Monoclinic Zn3CdS2SeTe from first principles

Zn3CdS2SeTe was derived from Cd4S2SeTe (Pm; itself made from Cd2SSe by substitution) by replacing 75% of the Cd by Zn in an ordered pattern.

How was it computed?
We optimised the atoms and lattice with plane-wave r2SCAN in VASP, keeping the symmetry. We then ran the hybrid HSE06@PBE (GPAW) on the result.

Computing times, on virtual CPUs of a shared Intel Xeon server
Method | k-points | One run
r2SCAN (VASP) | 4×4×4 | not given
mBJ (VASP) | 4×4×4 | not given
HSE06@PBE (GPAW) | 2×2×2 | 4.1 min on 4 CPUs
One run is the wall time to compute the 16-atom cell from scratch, at fixed geometry with those k-points, plus any analysis of its bands, orbitals and charges, which differs between methods.

Spin-orbit coupling is left out of the properties listed below, though the crystal holds Te. The formation energy's elemental references include the S8 molecule.

Where are the atoms?
Monoclinic, Cm (No. 8), with a = 13.387 Å, b = 8.122 Å, c = 9.706 Å, β = 133.5°
S 2a (0.2989, 0, 0.005), 2a (0.8140, 0, 0.987), 4b (0.0665, 0.264, 0.503)
Se 2a (0.7338, 0, 0.350), 2a (0.2265, 0, 0.335)
Cd 2a (0.4896, 0, 0.014), 2a (0.9223, 0, 0.333)
Zn 2a (0.0002, 0, 0.009), 2a (0.4177, 0, 0.338), 4b (0.2341, 0.250, 0.489), 4b (0.1811, 0.254, 0.831)
Te 4b (0.4814, 0.255, 0.824)

What does the calculation predict?
Band gap (eV): r2SCAN gives 0.92, HSE06@PBE gives 1.26
Formation energy (eV/atom): r2SCAN gives −0.747
Volume per atom (Å³): r2SCAN gives 23.92
Harmonic-mean electron mass (m_e): r2SCAN gives 0.159

In r2SCAN the gap is direct in this ordered cell; the valence edge is mainly Te p; the conduction edge is mainly Zn s and S s. LDA in the program GPAW disagrees on the band gap, giving 0.25 eV. Local-orbital PBEsol in the program GPAW disagrees on the band gap, giving 0.39 eV.

What is known of its stability?
At 0 K, the machine-learned potential PET-MAD-S 1.6 finds no imaginary vibration at the zone centre. Its r2SCAN energy of mixing from Cd4S2SeTe and Zn4S2SeTe in the Pm structure is +18 meV/atom.